Computed properties of CaLi2AlS4 (I-42m)

This crystal was derived from CaAg2AlS4 (I-42m) by replacing Ag by Li.

Method
r2SCAN: meta-GGA DFT (our DFT code), gave the structure
HSE06: hybrid DFT (our DFT code), at the r2SCAN geometry
PBEsol: plane-wave DFT (our DFT code), relaxed for itself

Computing times, on virtual CPUs of a shared AMD EPYC server
Method | k-points | One run
r2SCAN (our DFT code) | 7×7×7 | 36 s on 1 CPU
r2SCAN (GPAW) | 7×7×7 | not given
PBEsol (our DFT code) | 7×7×7 | 24 s on 1 CPU
v2-sregTM (VASP) | 7×7×7 | not given
MS2 (GPAW) | 7×7×7 | not given
HSE06 (our DFT code) | 6×6×6 | 81 s on 2 CPUs
HSEsol+SOC (our DFT code) | 6×6×6 | 3.4 min on 8 CPUs
One run is the wall time to compute the 8-atom cell from scratch, at fixed geometry with those k-points, plus any analysis of its bands, orbitals and charges, which differs between methods.

The formation energy's elemental references include the S8 molecule. HSE06 tends to make a metal's bands too wide and its moments too large, so a GGA is often nearer to measurement. The density of states is a broadened average over interpolated bands, and can be 20% or more from the value at the Fermi level itself.

Properties
Property | r2SCAN | HSE06 | PBEsol
Formation energy (eV/atom) | −1.451 | n/a | −1.281
Volume per atom (Å³) | 19.61 | n/a | 18.85
Density of states at E_F (states/eV per atom) | 0.81 | 0.65 | 0.77
Highest phonon at Γ (cm⁻¹) | n/a | n/a | 435

It has no band gap in r2SCAN, and the states at the Fermi level are mainly S p. It has none in HSE06 or HSEsol+SOC either. The machine-learned potential SevenNet-0 has no result, as it relaxes the crystal to another structure.

Stability
At 0 K, PBEsol finds an imaginary vibration in a supercell of 64 atoms, which may only come from too few k-points.

Structure
The crystal is tetragonal (I-42m). Its primitive cell in JSON:
{"lattice_angstrom": [[-3.2434, 3.2434, 3.7285], [3.2434, -3.2434, 3.7285], [3.2434, 3.2434, -3.7285]], "species": ["Al", "S", "S", "S", "S", "Ca", "Li", "Li"], "fractional": [[0.5, 0.5, 0.0], [0.5481, 0.5481, 0.4142], [0.4519, 0.8661, 0.0], [0.1339, 0.1339, 0.5858], [0.8661, 0.4519, 0.0], [0.0, 0.0, 0.0], [0.75, 0.25, 0.5], [0.25, 0.75, 0.5]]}